Trigonal VZrMoN3 from first principles

VZrMoN3 was modelled from VWMoN3 (P3m1; itself made from WN by substitution) by replacing W by Zr.

Method
Structure relaxed by PBEsol in a DFT program. Relaxed separately: the machine-learned potential SevenNet-0.

Computing times, on virtual CPUs of a shared Intel Xeon (Granite Rapids) server
Method | k-points | One run
PBEsol | 16×16×5 | 58 s on 1 CPU
r2SCAN | 16×16×5 | 33 s on 1 CPU
SevenNet-0 | n/a | under 1 s on 1 CPU
One run is the wall time to compute the 6-atom cell from scratch, at fixed geometry with those k-points, plus any analysis of its bands, orbitals and charges, which differs between methods.

The plasma energy is the unscreened one, from the bands' slopes on the Fermi surface, which was sampled on a fine grid of its own, and not on the k-mesh. It is not the plasmon's energy, which is shifted by transitions between bands. Among metals that have been measured, Drude fits to optical data mostly come within 10% of such values for simple and noble metals. They are up to about 40% lower for transition metals and their compounds, and lower still for strongly correlated ones. The mean over directions is a root mean square, and can be far from the value in any one direction: here the values in the basal plane and along c differ by a factor of up to 3.1. The resistivity is only the part that phonons cause in a perfect, ordered crystal, by the Boltzmann equation with harmonic phonons and no thermal expansion. In tests, half of 39 compounds measured 1.2 to 2 times PBEsol's, in part from their defects. A third measured more, carbides often several times as much, and a few somewhat less. The mean over directions is the inverse of the mean conductivity, and is near a polycrystal's value.

Structure
The crystal is trigonal (P3m1). Its primitive cell in JSON:
{"lattice_angstrom": [[2.8727, 0.0, 0.0], [-1.4363, 2.4878, 0.0], [0.0, 0.0, 8.4412]], "species": ["N", "N", "N", "V", "Mo", "Zr"], "fractional": [[0.6667, 0.3333, 0.0062], [0.6667, 0.3333, 0.3078], [0.6667, 0.3333, 0.6873], [0.0, 0.0, 0.1619], [0.0, 0.0, 0.843], [0.0, 0.0, 0.4938]]}

Properties
Formation energy (eV/atom): PBEsol gives −1.104, SevenNet-0 gives −0.889
Volume per atom (Å³): PBEsol gives 10.05, SevenNet-0 gives 10.46
Resistivity from phonons at 300 K (mean over directions), in μΩ cm: PBEsol gives 34.5
Drude plasma energy (mean over directions), in eV: PBEsol gives 2.71

It has no band gap in PBEsol, and the states at the Fermi level are mainly Zr d, V d and Mo d.

Stability
At 0 K, PBEsol finds no imaginary vibration in a supercell of 108 atoms.